Relaxed structures: In3Ga2As5

In In3Ga2As5, one As atom in 15 (site 2 of 3) was replaced by Sn or Te. All runs used one cell of 30 atoms, in which the atoms and the lattice relaxed.

In3Ga2As5 (C2), relaxed in PBEsol:
{"group": "C2", "cell": {"a": 13.174, "b": 5.923, "c": 9.322, "beta": 134.72}, "sites": [["As", "2a", 0, 0.8306, 0], ["As", "4c", 0.1145, 0.3002, 0.8174], ["As", "4c", 0.2054, 0.7836, 0.6139], ["Ga", "4c", 0.1991, 0.0512, 0.0953], ["In", "2b", 0, 0.0494, 0.5], ["In", "4c", 0.0958, 0.55, 0.2922]]}

Sn substituting for As (site 2 of 3) in In3Ga2As5 (C2), 1 in 15, relaxed in r2SCAN:
30
Lattice="-6.6871 -0.0221 -6.6313 6.7218 -0.0046 -6.6661 0.0056 -8.9172 -6.6667" pbc="T T T"
Ga -0.601 -8.624 -17.94
As 1.277 -7.156 -17.235
Ga 0.697 -5.679 -15.327
In -1.917 -8.644 -14.028
As 0.005 -6.961 -13.314
As 0.086 -1.023 -13.255
In 1.959 -8.591 -12.56
In -4.721 -5.661 -12.646
In 2.032 -2.693 -12.625
As 4.132 -7.219 -11.924
As -2.57 -4.284 -11.944
Ga -0.623 -5.653 -11.314
As 1.231 -4.198 -10.599
In -3.263 -8.605 -10.058
In 3.382 -5.627 -9.96
In -3.386 -2.701 -9.992
As -1.184 -7.116 -9.395
As 5.533 -4.173 -9.399
As -1.265 -1.229 -9.433
Ga 0.556 -2.728 -8.722
Ga 0.649 -8.609 -8.64
As 2.605 -7.234 -8.018
As -4.107 -4.274 -7.997
Sn 2.579 -1.307 -8.001
In -1.98 -5.681 -7.309
In 4.86 -2.682 -7.314
As -0.023 -4.017 -6.665
As -2.536 -1.296 -5.342
Ga -0.627 -2.684 -4.647
As 1.183 -1.179 -3.869

Sn substituting for As (site 2 of 3) in In3Ga2As5 (C2), 1 in 15, relaxed in PBEsol:
30
Lattice="-6.6674 -0.0216 -6.616 6.6984 -0.0039 -6.647 0.0036 -8.8832 -6.6488" pbc="T T T"
Ga -0.602 -8.588 -17.891
As 1.274 -7.128 -17.192
Ga 0.693 -5.658 -15.288
In -1.912 -8.613 -13.992
As 0.003 -6.936 -13.281
As 0.082 -1.019 -13.219
In -4.709 -5.639 -12.616
In 2.023 -2.681 -12.592
In 1.949 -8.557 -12.525
As 4.113 -7.19 -11.89
As -2.567 -4.265 -11.916
Ga -0.624 -5.631 -11.284
As 1.228 -4.181 -10.572
In -3.255 -8.572 -10.029
In -3.381 -2.688 -9.97
In 3.37 -5.603 -9.931
As -1.184 -7.088 -9.368
As 5.511 -4.156 -9.37
As -1.267 -1.225 -9.41
Ga 0.549 -2.72 -8.7
Ga 0.643 -8.577 -8.616
As 2.597 -7.207 -7.997
As -4.094 -4.254 -7.977
Sn 2.567 -1.302 -7.98
In -1.977 -5.659 -7.289
In 4.842 -2.671 -7.291
As -0.025 -4.003 -6.649
As -2.53 -1.289 -5.328
Ga -0.627 -2.677 -4.636
As 1.177 -1.174 -3.861

Te substituting for As (site 2 of 3) in In3Ga2As5 (C2), 1 in 15, relaxed in r2SCAN:
30
Lattice="-6.7196 -0.0129 -6.6439 6.7226 0.0043 -6.6467 -0.01 -8.9929 -6.6511" pbc="T T T"
Ga -0.642 -8.7 -17.926
As 1.206 -7.189 -17.22
Ga 0.657 -5.689 -15.313
In -1.976 -8.704 -13.981
As -0.042 -7.003 -13.312
As 0.037 -1.012 -13.276
In -4.769 -5.707 -12.648
In 1.983 -2.694 -12.62
In 1.911 -8.546 -12.45
As 4.146 -7.272 -11.919
As -2.614 -4.329 -11.919
Ga -0.651 -5.691 -11.289
As 1.223 -4.228 -10.588
In -3.303 -8.565 -10.139
In -3.38 -2.714 -9.97
In 3.361 -5.692 -9.943
As -1.198 -7.175 -9.374
As 5.511 -4.214 -9.409
As -1.264 -1.209 -9.402
Ga 0.639 -8.685 -8.654
Ga 0.462 -2.82 -8.714
As 2.585 -7.304 -8.002
As -4.139 -4.302 -7.996
Te 2.597 -1.304 -7.99
In -2.001 -5.698 -7.315
In 4.948 -2.809 -7.257
As -0.035 -4.045 -6.634
As -2.58 -1.315 -5.318
Ga -0.643 -2.679 -4.638
As 1.21 -1.214 -3.884

Te substituting for As (site 2 of 3) in In3Ga2As5 (C2), 1 in 15, relaxed in PBEsol:
30
Lattice="-6.6934 -0.0145 -6.6252 6.6963 0.0049 -6.6278 -0.0116 -8.9659 -6.633" pbc="T T T"
Ga -0.641 -8.675 -17.875
As 1.2 -7.167 -17.173
Ga 0.654 -5.673 -15.27
In -1.968 -8.679 -13.938
As -0.044 -6.982 -13.276
As 0.035 -1.009 -13.24
In -4.751 -5.693 -12.614
In 1.971 -2.686 -12.586
In 1.903 -8.523 -12.421
As 4.128 -7.247 -11.887
As -2.608 -4.316 -11.885
Ga -0.649 -5.676 -11.257
As 1.222 -4.216 -10.562
In -3.293 -8.543 -10.107
In 3.346 -5.677 -9.915
In -3.364 -2.705 -9.941
As 5.485 -4.202 -9.383
As -1.261 -1.203 -9.372
As -1.197 -7.153 -9.346
Ga 0.464 -2.812 -8.69
Ga 0.636 -8.66 -8.634
As 2.576 -7.282 -7.979
As -4.122 -4.286 -7.974
Te 2.587 -1.3 -7.968
In -1.992 -5.68 -7.294
In 4.925 -2.799 -7.237
As -0.034 -4.035 -6.613
As -2.575 -1.313 -5.303
Ga -0.641 -2.672 -4.624
As 1.208 -1.211 -3.875
